Relaxed structures: Ga5P2As3

Films of Ga5P2As3 with (11-20) faces were cut to different thicknesses. Each has the bulk's composition, and bare surfaces. Indices refer to the conventional cell of the ordered crystal (R3m). On the cubic axes of the simpler crystal in which P and As aren't told apart, (11-20) is of the type {110}. The in-plane lattice was held at the bulk's, and all atoms relaxed.

The (11-20) surface of Ga5P2As3 (R3m), 3.9 Å film, relaxed in PBEsol:
20
Lattice="16.2389 0.0019 0 -0.9563 6.7554 0 0 0 14.9701" pbc="T T F"
As 10.662 0.258 6.201
As 3.953 1.46 6.197
As 6.828 4.232 6.19
P 13.537 2.938 6.385
P 0.14 5.543 6.382
Ga 12.776 0.897 7.206
Ga 6.061 2.15 7.197
Ga 15.607 3.532 7.248
Ga 8.937 4.924 7.185
Ga 2.21 6.165 7.238
Ga 16.085 0.154 7.722
Ga 2.689 2.787 7.732
Ga 9.415 1.546 7.785
Ga 12.298 4.275 7.765
Ga 5.583 5.527 7.773
P 0.618 2.165 8.589
P 13.058 6.316 8.585
As 7.306 0.854 8.78
As 10.184 3.636 8.77
As 3.475 4.838 8.773

The (11-20) surface of Ga5P2As3 (R3m), 5.9 Å film, relaxed in PBEsol:
30
Lattice="16.2389 0.0019 0 -0.9563 6.7554 0 0 0 16.9402" pbc="T T F"
As 10.554 0.398 6.215
As 3.733 1.699 6.221
As 6.664 4.421 6.213
P 13.421 3.052 6.354
P -0.064 5.724 6.359
Ga 6.039 2.16 6.832
Ga 8.965 4.893 6.825
Ga 12.836 0.857 6.895
Ga 15.619 3.534 6.918
Ga 2.154 6.203 6.856
As 7.313 0.856 8.47
Ga 9.78 1.154 8.47
P 0.582 2.207 8.47
Ga 2.953 2.475 8.47
As 10.217 3.587 8.47
Ga 12.668 3.919 8.47
As 3.445 4.893 8.47
Ga 5.908 5.18 8.47
P 13.055 6.293 8.47
Ga -0.822 6.602 8.47
Ga 12.836 0.857 10.045
Ga 15.619 3.534 10.022
Ga 6.039 2.16 10.108
Ga 8.965 4.893 10.115
Ga 2.154 6.203 10.084
P 13.421 3.052 10.586
P -0.064 5.724 10.581
As 10.554 0.398 10.726
As 3.733 1.699 10.719
As 6.664 4.421 10.727

The (11-20) surface of Ga5P2As3 (R3m), 7.9 Å film, relaxed in PBEsol:
40
Lattice="16.2389 0.0019 0 -0.9563 6.7554 0 0 0 18.9103" pbc="T T F"
As 10.575 0.394 6.169
As 3.72 1.694 6.17
As 6.663 4.425 6.161
P 13.418 3.051 6.386
P -0.067 5.715 6.381
Ga 5.982 2.216 6.905
Ga 8.92 4.948 6.909
Ga 12.798 0.89 7.016
Ga 2.123 6.249 6.954
Ga 15.581 3.563 7.05
Ga 9.685 1.25 8.303
Ga 2.891 2.552 8.329
Ga 5.833 5.273 8.321
Ga 12.587 3.991 8.391
Ga -0.869 6.658 8.399
As 7.255 0.918 8.502
P 0.549 2.241 8.534
As 10.155 3.646 8.527
As 3.403 4.94 8.521
P 13.024 6.335 8.538
As 10.634 0.269 10.384
As 3.882 1.562 10.389
P 13.502 2.957 10.373
As 6.777 4.296 10.408
P 0.071 5.619 10.376
Ga 13.065 0.613 10.519
Ga -0.39 3.281 10.512
Ga 6.311 1.896 10.589
Ga 9.207 4.628 10.607
Ga 2.412 5.93 10.581
Ga 16.06 0.185 11.86
Ga 12.32 4.268 11.894
Ga 9.398 1.57 12.002
Ga 2.601 2.871 11.956
Ga 5.504 5.594 12.005
P 0.411 2.337 12.529
P 12.94 6.428 12.525
As 7.141 1.047 12.749
As 10.097 3.772 12.742
As 3.242 5.072 12.74
